Relaxed structures: LiPt3CdZn3

In LiPt3CdZn3, one Li atom in 4 was replaced by Na, Ag or Au. All runs used one cell of 32 atoms, in which the atoms and the lattice relaxed.

Na substituting for Li in LiPt3CdZn3 (P-4m2), 1 in 4, relaxed in PBEsol:
{"group": "I-4m2", "cell": {"a": 7.598, "c": 16.309}, "sites": [["Cd", "2c", 0, 0.5, 0.25], ["Cd", "2d", 0, 0.5, 0.75], ["Cd", "4e", 0, 0, 0.247], ["Li", "2b", 0, 0, 0.5], ["Li", "4f", 0, 0.5, 0.5008], ["Na", "2a", 0, 0, 0], ["Pt", "8g", 0.2427, 0.2427, 0.5], ["Pt", "8i", 0, 0.2474, 0.371], ["Pt", "8i", 0, 0.2549, 0.8724], ["Zn", "8h", 0.25, 0.25, 0.25], ["Zn", "8i", 0, 0.2489, 0.6132], ["Zn", "8i", 0, 0.2576, 0.1121]]}

Ag substituting for Li in LiPt3CdZn3 (P-4m2), 1 in 4, relaxed in PBEsol:
{"group": "I-4m2", "cell": {"a": 7.619, "c": 16.218}, "sites": [["Ag", "2a", 0, 0, 0], ["Cd", "2c", 0, 0.5, 0.25], ["Cd", "2d", 0, 0.5, 0.75], ["Cd", "4e", 0, 0, 0.2483], ["Li", "2b", 0, 0, 0.5], ["Li", "4f", 0, 0.5, 0.5007], ["Pt", "8g", 0.2428, 0.2428, 0.5], ["Pt", "8i", 0, 0.2498, 0.3712], ["Pt", "8i", 0, 0.2538, 0.8727], ["Zn", "8h", 0.2499, 0.2501, 0.75], ["Zn", "8i", 0, 0.2482, 0.6127], ["Zn", "8i", 0, 0.2549, 0.1114]]}

Au substituting for Li in LiPt3CdZn3 (P-4m2), 1 in 4, relaxed in PBEsol:
{"group": "I-4m2", "cell": {"a": 7.628, "c": 16.208}, "sites": [["Au", "2a", 0, 0, 0], ["Cd", "2c", 0, 0.5, 0.25], ["Cd", "2d", 0, 0.5, 0.75], ["Cd", "4e", 0, 0, 0.2488], ["Li", "2b", 0, 0, 0.5], ["Li", "4f", 0, 0.5, 0.5007], ["Pt", "8g", 0.2426, 0.2426, 0.5], ["Pt", "8i", 0, 0.2503, 0.3713], ["Pt", "8i", 0, 0.2537, 0.8725], ["Zn", "8h", 0.2498, 0.2502, 0.75], ["Zn", "8i", 0, 0.248, 0.6124], ["Zn", "8i", 0, 0.2554, 0.1118]]}
